Computed properties of RuMn2Pd (P4/mmm)

This crystal was derived from RuFe2Pd (P4/mmm; itself made from CoFe by substitution) by replacing Fe by Mn.

How was it computed?
The geometry is from PBEsol (VASP, 500 eV cutoff) under symmetry constraints. Values from the machine-learned potential PET-OMat-S follow a separate relaxation.

Computing times, on virtual CPUs of a shared server
Method | k-points | One run
PBEsol (VASP) | 13×13×4 | 2.6 min on 6 CPUs
PET-OMat-S | n/a | under 1 s on 1 CPU
One run is the wall time to compute the 8-atom cell from scratch, at fixed geometry with those k-points, plus any analysis of its bands, orbitals and charges, which differs between methods.

The density of states is a broadened average over interpolated bands, and can be 20% or more from the value at the Fermi level itself. The formation energy's elemental references include antiferromagnetic fcc Mn. Bulk RuMn2Pd was computed with one antiparallel order, which can lower its symmetry. At its relaxed geometry under PBEsol, the parallel order ends about 135 meV per magnetic atom higher, and no other order was tried.

Where are the atoms?
The crystal is tetragonal (P4/mmm). Its 8-atom cell in extended XYZ format, in Å:
8
Lattice="3.073 0 0 0 0 -3.073 0 11.3613 0" pbc="T T T"
Mn 0 4.247 0
Mn 0 1.434 0
Mn 0 9.927 0
Mn 0 7.115 0
Ru 1.537 2.84 -1.537
Ru 1.537 8.521 -1.537
Pd 1.537 0 -1.537
Pd 1.537 5.681 -1.537

What does the calculation predict?
Property | Method and value
Formation energy (eV/atom) | PBEsol gives 0.004, PET-OMat-S gives −0.041
Volume per atom (Å³) | PBEsol gives 13.41, PET-OMat-S gives 14.11
Bulk modulus (GPa) | PET-OMat-S gives 155
Density of states within 0.4 eV of E_F (states/eV per atom) | PBEsol gives 0.62

It has no band gap in PBEsol, and the states at the Fermi level are mainly Mn d and Ru d.

What is known of its stability?
At 0 K, PET-OMat-S finds no imaginary vibration in a supercell of 32 atoms.